SrPd2AsBi (I4mm)

SrPd2AsBi was modelled from SrPd2AsSb (I4mm; itself made from SrPd2As2 by substitution) by replacing Sb by Bi.

VASP relaxed the cell in r2SCAN, with PBE PAW potentials (As, Sr_sv, Pd, Bi_d), a 500 eV cutoff, Gaussian smearing of 0.1 eV. A copy was also relaxed with PBEsol (VASP) and the machine-learned potential PET-MAD-S 1.6.

Computing times, on virtual CPUs of a shared Intel Xeon server
Method | k-points | One run
r2SCAN (VASP) | 8×8×8 | not given
r2SCAN (GPAW) | 8×8×8 | 4.3 min on 6 CPUs
PBEsol (VASP) | 8×8×8 | not given
LAK (VASP) | 8×8×8 | not given
PET-MAD-S 1.6 | n/a | under 1 s on 1 CPU
One run is the wall time to compute the 5-atom cell from scratch, at fixed geometry with those k-points, plus any analysis of its bands, orbitals and charges, which differs between methods.

A machine-learned potential finds that this structure, once disturbed, distorts and gains at least 32 meV per atom. The density of states is a broadened average over interpolated bands, and can be 20% or more from the value at the Fermi level itself.

The crystal is tetragonal, I4mm (No. 107), with a = 4.570 Å, c = 11.030 Å. Its sites are As 2a (0, 0, 0.6399); Sr 2a (0, 0, 0.0091); Pd 4b (0, 1/2, 0.2366); Bi 2a (0, 0, 0.3779).

At 0 K, PET-MAD-S 1.6 finds it unstable, with imaginary vibration at the zone centre (down to 43i cm⁻¹).

Property | Method and value
Formation energy (eV/atom) | r2SCAN gives −0.701, PBEsol gives −0.652, PET-MAD-S 1.6 gives −0.699
Volume per atom (Å³) | r2SCAN gives 23.04, PBEsol gives 22.41, PET-MAD-S 1.6 gives 22.93
Density of states at E_F (states/eV per atom) | r2SCAN gives 0.40, PBEsol gives 0.41

It has no band gap in r2SCAN.